Relaxed structures: K2Na2HgAs2

In K2Na2HgAs2, every K atom was replaced by Rb or Cs. Each began in the structure of K2Na2HgAs2, and the atoms and the lattice relaxed within its symmetry.

K2Na2HgAs2 (R-3m), relaxed in PBEsol+SOC (our DFT code):
{"group": "R-3m", "cell": {"a": 5.312, "c": 28.124}, "sites": [["As", "6c", 0, 0, 0.0874], ["Hg", "3a", 0, 0, 0], ["K", "6c", 0, 0, 0.2066], ["Na", "6c", 0, 0, 0.3918]]}

K2Na2HgAs2 (R-3m), relaxed in mBEEF (VASP):
{"group": "R-3m", "cell": {"a": 5.311, "c": 28.705}, "sites": [["As", "6c", 0, 0, 0.0858], ["Hg", "3a", 0, 0, 0], ["K", "6c", 0, 0, 0.2067], ["Na", "6c", 0, 0, 0.3896]]}

K2Na2HgAs2 (R-3m), relaxed in LAK (VASP):
{"group": "R-3m", "cell": {"a": 5.345, "c": 28.727}, "sites": [["As", "6c", 0, 0, 0.0879], ["Hg", "3a", 0, 0, 0], ["K", "6c", 0, 0, 0.2051], ["Na", "6c", 0, 0, 0.3989]]}

K2Na2HgAs2 (R-3m), relaxed in LDA (SIESTA):
{"group": "R-3m", "cell": {"a": 5.171, "c": 27.834}, "sites": [["As", "6c", 0, 0, 0.0884], ["Hg", "3a", 0, 0, 0], ["K", "6c", 0, 0, 0.2053], ["Na", "6c", 0, 0, 0.3913]]}

Rb2Na2HgAs2 (R-3m), relaxed in PBEsol (VASP):
{"group": "R-3m", "cell": {"a": 5.379, "c": 29.354}, "sites": [["As", "6c", 0, 0, 0.0842], ["Hg", "3a", 0, 0, 0], ["Na", "6c", 0, 0, 0.3894], ["Rb", "6c", 0, 0, 0.2054]]}

Rb2Na2HgAs2 (R-3m), relaxed in r2SCAN (our DFT code):
{"group": "R-3m", "cell": {"a": 5.403, "c": 29.691}, "sites": [["As", "6c", 0, 0, 0.0833], ["Hg", "3a", 0, 0, 0], ["Na", "6c", 0, 0, 0.3897], ["Rb", "6c", 0, 0, 0.2047]]}

Rb2Na2HgAs2 (R-3m), relaxed in PBEsol+SOC (our DFT code):
{"group": "R-3m", "cell": {"a": 5.377, "c": 29.228}, "sites": [["As", "6c", 0, 0, 0.084], ["Hg", "3a", 0, 0, 0], ["Na", "6c", 0, 0, 0.3887], ["Rb", "6c", 0, 0, 0.2056]]}

Rb2Na2HgAs2 (R-3m), relaxed in mBEEF (VASP):
{"group": "R-3m", "cell": {"a": 5.392, "c": 29.981}, "sites": [["As", "6c", 0, 0, 0.0822], ["Hg", "3a", 0, 0, 0], ["Na", "6c", 0, 0, 0.3879], ["Rb", "6c", 0, 0, 0.2062]]}

Rb2Na2HgAs2 (R-3m), relaxed in LAK (VASP):
{"group": "R-3m", "cell": {"a": 5.417, "c": 30.044}, "sites": [["As", "6c", 0, 0, 0.0838], ["Hg", "3a", 0, 0, 0], ["Na", "6c", 0, 0, 0.3922], ["Rb", "6c", 0, 0, 0.2041]]}

Rb2Na2HgAs2 (R-3m), relaxed in LDA (SIESTA):
{"group": "R-3m", "cell": {"a": 5.229, "c": 28.987}, "sites": [["As", "6c", 0, 0, 0.0848], ["Hg", "3a", 0, 0, 0], ["Na", "6c", 0, 0, 0.388], ["Rb", "6c", 0, 0, 0.2041]]}

Cs2Na2HgAs2 (R-3m), relaxed in PBEsol (VASP):
{"group": "R-3m", "cell": {"a": 5.394, "c": 30.959}, "sites": [["As", "6c", 0, 0, 0.0799], ["Cs", "6c", 0, 0, 0.2047], ["Hg", "3a", 0, 0, 0], ["Na", "6c", 0, 0, 0.3858]]}

Cs2Na2HgAs2 (R-3m), relaxed in r2SCAN (our DFT code):
{"group": "R-3m", "cell": {"a": 5.426, "c": 31.593}, "sites": [["As", "6c", 0, 0, 0.0783], ["Cs", "6c", 0, 0, 0.2049], ["Hg", "3a", 0, 0, 0], ["Na", "6c", 0, 0, 0.3854]]}

Cs2Na2HgAs2 (R-3m), relaxed in PBEsol+SOC (our DFT code):
{"group": "R-3m", "cell": {"a": 5.389, "c": 30.812}, "sites": [["As", "6c", 0, 0, 0.0797], ["Cs", "6c", 0, 0, 0.2049], ["Hg", "3a", 0, 0, 0], ["Na", "6c", 0, 0, 0.385]]}

Cs2Na2HgAs2 (R-3m), relaxed in mBEEF (VASP):
{"group": "R-3m", "cell": {"a": 5.406, "c": 32.15}, "sites": [["As", "6c", 0, 0, 0.0768], ["Cs", "6c", 0, 0, 0.2071], ["Hg", "3a", 0, 0, 0], ["Na", "6c", 0, 0, 0.3862]]}

Cs2Na2HgAs2 (R-3m), relaxed in LAK (VASP):
{"group": "R-3m", "cell": {"a": 5.453, "c": 32.116}, "sites": [["As", "6c", 0, 0, 0.0784], ["Cs", "6c", 0, 0, 0.2041], ["Hg", "3a", 0, 0, 0], ["Na", "6c", 0, 0, 0.3884]]}

Cs2Na2HgAs2 (R-3m), relaxed in LDA (SIESTA):
{"group": "R-3m", "cell": {"a": 5.231, "c": 30.627}, "sites": [["As", "6c", 0, 0, 0.0803], ["Cs", "6c", 0, 0, 0.2038], ["Hg", "3a", 0, 0, 0], ["Na", "6c", 0, 0, 0.3839]]}

Rb2Na2HgAs2 (R-3m), held on the lattice of K2Na2HgAs2, relaxed in HSE06 (our DFT code):
{"group": "R-3m", "cell": {"a": 5.37, "c": 28.566}, "sites": [["As", "6c", 0, 0, 0.0857], ["Hg", "3a", 0, 0, 0], ["Na", "6c", 0, 0, 0.3923], ["Rb", "6c", 0, 0, 0.2048]]}

Rb2Na2HgAs2 (R-3m), held on the lattice of K2Na2HgAs2, relaxed in PBEsol (VASP):
{"group": "R-3m", "cell": {"a": 5.315, "c": 28.251}, "sites": [["As", "6c", 0, 0, 0.0865], ["Hg", "3a", 0, 0, 0], ["Na", "6c", 0, 0, 0.3898], ["Rb", "6c", 0, 0, 0.2048]]}

Rb2Na2HgAs2 (R-3m), held on the lattice of K2Na2HgAs2, relaxed in r2SCAN (our DFT code):
{"group": "R-3m", "cell": {"a": 5.334, "c": 28.489}, "sites": [["As", "6c", 0, 0, 0.0856], ["Hg", "3a", 0, 0, 0], ["Na", "6c", 0, 0, 0.3899], ["Rb", "6c", 0, 0, 0.204]]}

Rb2Na2HgAs2 (R-3m), held on the lattice of K2Na2HgAs2, relaxed in PBEsol+SOC (our DFT code):
{"group": "R-3m", "cell": {"a": 5.312, "c": 28.124}, "sites": [["As", "6c", 0, 0, 0.0863], ["Hg", "3a", 0, 0, 0], ["Na", "6c", 0, 0, 0.3889], ["Rb", "6c", 0, 0, 0.2049]]}

Rb2Na2HgAs2 (R-3m), held on the lattice of K2Na2HgAs2, relaxed in mBEEF (VASP):
{"group": "R-3m", "cell": {"a": 5.309, "c": 28.688}, "sites": [["As", "6c", 0, 0, 0.0852], ["Hg", "3a", 0, 0, 0], ["Na", "6c", 0, 0, 0.397], ["Rb", "6c", 0, 0, 0.2039]]}

Rb2Na2HgAs2 (R-3m), held on the lattice of K2Na2HgAs2, relaxed in LAK (VASP):
{"group": "R-3m", "cell": {"a": 5.349, "c": 28.727}, "sites": [["As", "6c", 0, 0, 0.0861], ["Hg", "3a", 0, 0, 0], ["Na", "6c", 0, 0, 0.392], ["Rb", "6c", 0, 0, 0.2035]]}

Rb2Na2HgAs2 (R-3m), held on the lattice of K2Na2HgAs2, relaxed in LDA (SIESTA):
{"group": "R-3m", "cell": {"a": 5.171, "c": 27.838}, "sites": [["As", "6c", 0, 0, 0.0871], ["Hg", "3a", 0, 0, 0], ["Na", "6c", 0, 0, 0.3881], ["Rb", "6c", 0, 0, 0.2038]]}
